Relaxed structures: RbNaCuP

In RbNaCuP, a fraction x of the P atoms was replaced by Sb. Every composition used one cell of 8 atoms with 2 of these sites, and the atoms and the lattice relaxed.

RbNaCuP (P21/m), relaxed in PBEsol (VASP):
{"group": "P2_1/m", "cell": {"a": 6.137, "b": 5.255, "c": 6.377, "beta": 101.12}, "sites": [["Cu", "2a", 0, 0, 0], ["Na", "2e", 0.449, 0.75, 0.1132], ["P", "2e", 0.2549, 0.25, 0.1929], ["Rb", "2e", 0.2067, 0.75, 0.5448]]}

Rb2Na2Cu2SbP (Pm), relaxed in r2SCAN (GPAW):
{"group": "Pm", "cell": {"a": 5.65, "b": 5.473, "c": 7.418, "beta": 111.73}, "sites": [["Cu", "2c", 0.9855, 0.2387, 0.9702], ["Na", "1a", 0.2504, 0, 0.51], ["Na", "1b", 0.7699, 0.5, 0.5344], ["P", "1a", 0.8495, 0, 0.7112], ["Rb", "1a", 0.6003, 0, 0.2005], ["Rb", "1b", 0.4183, 0.5, 0.8312], ["Sb", "1b", 0.1405, 0.5, 0.2724]]}

Rb2Na2Cu2SbP (Pm), relaxed in HSE06 (VASP):
{"group": "Pm", "cell": {"a": 5.672, "b": 5.53, "c": 7.444, "beta": 111.65}, "sites": [["Cu", "2c", 0.9857, 0.2377, 0.9708], ["Na", "1a", 0.2507, 0, 0.5115], ["Na", "1b", 0.7686, 0.5, 0.5306], ["P", "1a", 0.8488, 0, 0.7107], ["Rb", "1a", 0.6028, 0, 0.2059], ["Rb", "1b", 0.4169, 0.5, 0.8279], ["Sb", "1b", 0.1408, 0.5, 0.2719]]}

RbNaCuSb (P21/m), relaxed in r2SCAN (GPAW):
{"group": "P2_1/m", "cell": {"a": 5.724, "b": 5.56, "c": 7.889, "beta": 111.21}, "sites": [["Cu", "2a", 0, 0, 0], ["Na", "2e", 0.2453, 0.25, 0.4908], ["Rb", "2e", 0.4085, 0.75, 0.8172], ["Sb", "2e", 0.1418, 0.75, 0.2828]]}

RbNaCuSb (P21/m), relaxed in HSE06 (VASP):
{"group": "P2_1/m", "cell": {"a": 5.773, "b": 5.633, "c": 7.912, "beta": 110.98}, "sites": [["Cu", "2a", 0, 0, 0], ["Na", "2e", 0.2444, 0.25, 0.4926], ["Rb", "2e", 0.4063, 0.75, 0.8121], ["Sb", "2e", 0.1446, 0.75, 0.2827]]}
